Relaxed structures: Al4SbPAs2

One point defect at a time was put into Al4SbPAs2: P-on-Sb antisite; As vacancy (site 2 of 2); As interstitial. The perfect cell has 32 atoms. Its lattice was held, and the atoms relaxed.

A neutral P-on-Sb antisite in Al4SbPAs2 (Pm), 32-atom cell, relaxed in PBEsol (VASP):
32
Lattice="-8.1255 0.0012 -5.7346 8.1255 0.0012 -5.7346 0 -8.1401 -5.7329" pbc="T T T"
As 0 -7.045 -15.768
Al -2.016 -7.08 -14.342
Al 2.016 -7.08 -14.342
P -2.004 -5.131 -12.943
P 2.004 -5.131 -12.943
Al -4.046 -5.182 -11.612
Al 0 -5.228 -11.602
Al 4.046 -5.182 -11.612
Al 0 -0.874 -11.512
As -4.061 -7.082 -10.032
As 0 -7.134 -10.035
As 4.061 -7.082 -10.032
Sb -4.098 -3.076 -10.039
Sb 0 -3.081 -10.043
Sb 4.098 -3.076 -10.039
Al -2.014 -7.054 -8.605
Al 2.014 -7.054 -8.605
Al -6.25 -3.112 -8.545
Al 6.25 -3.112 -8.545
Al -2.051 -3.109 -8.399
Al 2.051 -3.109 -8.399
As -6.118 -0.977 -7.215
As 6.118 -0.977 -7.215
P -2.007 -5.137 -7.124
P 2.007 -5.137 -7.124
As -2.002 -0.971 -7.129
As 2.002 -0.971 -7.129
Al -4.078 -0.908 -5.785
Al 4.078 -0.908 -5.785
Al 0 -5.046 -5.735
Al 0 -1.066 -5.639
P 0 -3.087 -4.3

A neutral As vacancy (site 2 of 2) in Al4SbPAs2 (Pm), 32-atom cell, spin-polarized, relaxed in PBEsol (VASP):
31
Lattice="-8.1255 0.0012 -5.7346 8.1255 0.0012 -5.7346 0 -8.1401 -5.7329" pbc="T T T"
As 0.04 -7.165 -15.866
Al -1.999 -7.097 -14.387
Al 2.031 -7.075 -14.403
P -2.042 -5.163 -12.911
P 2.031 -5.207 -12.898
Al 0.242 -0.921 -11.773
Al -4.08 -5.174 -11.558
Al 0.013 -5.232 -11.587
Al 4.05 -5.232 -11.587
As -4.103 -7.166 -10.131
Sb 0.026 -3.028 -10.138
Sb 4.037 -3.028 -10.138
As 0.028 -7.105 -9.965
As 4.035 -7.105 -9.965
Sb -4.167 -3.056 -9.915
Al -2.063 -7.098 -8.652
Al 2.031 -7.08 -8.454
Al -2.015 -3.099 -8.442
Al 2.031 -3.079 -8.444
Al 6.078 -3.099 -8.442
Al -6.094 -2.941 -8.016
P -2.021 -5.164 -7.176
As -2.061 -0.961 -7.177
As 6.124 -0.961 -7.177
As 2.031 -0.937 -7.168
P 2.031 -5.092 -7.143
Al -4.305 -0.922 -6.039
Al 0.017 -5.176 -5.824
Al -0.009 -0.915 -5.72
Al 4.072 -0.915 -5.72
Sb 0.104 -3.057 -4.181

A neutral As interstitial in Al4SbPAs2 (Pm), 32-atom cell, spin-polarized, relaxed in PBEsol (VASP):
33
Lattice="-8.1255 0.0012 -5.7346 8.1255 0.0012 -5.7346 0 -8.1401 -5.7329" pbc="T T T"
As -0.02 -7.112 -15.742
Al -2.098 -7.334 -14.45
Al 2.046 -7.112 -14.383
P 2.245 -5.179 -12.98
As -1.542 -4.213 -12.078
Al -4.334 -5.3 -11.675
Al 4.141 -5.253 -11.57
Al -0.014 -0.904 -11.519
Al 0.517 -5.184 -11.415
As 3.999 -7.195 -10.094
As -4.071 -7.114 -10.068
As 0.018 -7.127 -10.051
Sb -4.039 -3.141 -10.145
Sb 4.073 -3.107 -10.018
Sb 0.179 -2.999 -9.916
Al -2.035 -6.955 -8.689
Al 2.012 -7.129 -8.625
Al -2.004 -3.143 -8.467
Al -6.039 -3.109 -8.431
Al 6.131 -2.95 -8.373
Al 2.132 -3.134 -8.257
P 5.224 -5.38 -7.786
P 1.796 -5.229 -7.176
P -2.054 -5.131 -7.191
As -6.103 -0.981 -7.174
As 2.023 -0.948 -7.164
As 6.098 -0.774 -7.227
As -2.05 -1.064 -7.149
Al -0.131 -5.233 -5.832
Al -4.088 -0.937 -5.774
Al -0.004 -0.941 -5.775
Al 4.065 -0.934 -5.849
Sb 0.02 -3.114 -4.294
